Relaxed structures: Fe7Sn

In Fe7Sn, every Sn atom was replaced by Si or Pb. Each began in the structure of Fe7Sn, and the atoms and the lattice relaxed within its symmetry.

Fe7Sn (I4/mmm), spin-polarized, relaxed in BEEF-vdW (VASP):
{"group": "I4/mmm", "cell": {"a": 4.121, "c": 12.076}, "sites": [["Fe", "2a", 0, 0, 0], ["Fe", "4e", 0, 0, 0.2505], ["Fe", "8g", 0, 0.5, 0.1356], ["Sn", "2b", 0, 0, 0.5]]}

Fe7Sn (I4/mmm), spin-polarized, relaxed in LDA (our DFT code):
{"group": "I4/mmm", "cell": {"a": 3.981, "c": 11.587}, "sites": [["Fe", "2a", 0, 0, 0], ["Fe", "4e", 0, 0, 0.25], ["Fe", "8g", 0, 0.5, 0.1367], ["Sn", "2b", 0, 0, 0.5]]}

Fe7Si (I4/mmm), spin-polarized, relaxed in BEEF-vdW (VASP):
{"group": "I4/mmm", "cell": {"a": 4.026, "c": 11.305}, "sites": [["Fe", "2a", 0, 0, 0], ["Fe", "4e", 0, 0, 0.2529], ["Fe", "8g", 0, 0.5, 0.1251], ["Si", "2b", 0, 0, 0.5]]}

Fe7Si (I4/mmm), spin-polarized, relaxed in LDA (our DFT code):
{"group": "I4/mmm", "cell": {"a": 3.875, "c": 10.988}, "sites": [["Fe", "2a", 0, 0, 0], ["Fe", "4e", 0, 0, 0.2509], ["Fe", "8g", 0, 0.5, 0.1256], ["Si", "2b", 0, 0, 0.5]]}

Fe7Si (I4/mmm), spin-polarized, relaxed in r2SCAN (our DFT code) (doubtful):
{"group": "I4/mmm", "cell": {"a": 4.049, "c": 11.255}, "sites": [["Fe", "2a", 0, 0, 0], ["Fe", "4e", 0, 0, 0.2533], ["Fe", "8g", 0, 0.5, 0.1255], ["Si", "2b", 0, 0, 0.5]]}

Fe7Pb (I4/mmm), spin-polarized, relaxed in LDA (our DFT code):
{"group": "I4/mmm", "cell": {"a": 3.973, "c": 12.057}, "sites": [["Fe", "2a", 0, 0, 0], ["Fe", "4e", 0, 0, 0.2493], ["Fe", "8g", 0, 0.5, 0.1398], ["Pb", "2b", 0, 0, 0.5]]}

Fe7Pb (I4/mmm), spin-polarized, relaxed in r2SCAN (our DFT code):
{"group": "I4/mmm", "cell": {"a": 4.17, "c": 12.145}, "sites": [["Fe", "2a", 0, 0, 0], ["Fe", "4e", 0, 0, 0.2493], ["Fe", "8g", 0, 0.5, 0.1384], ["Pb", "2b", 0, 0, 0.5]]}
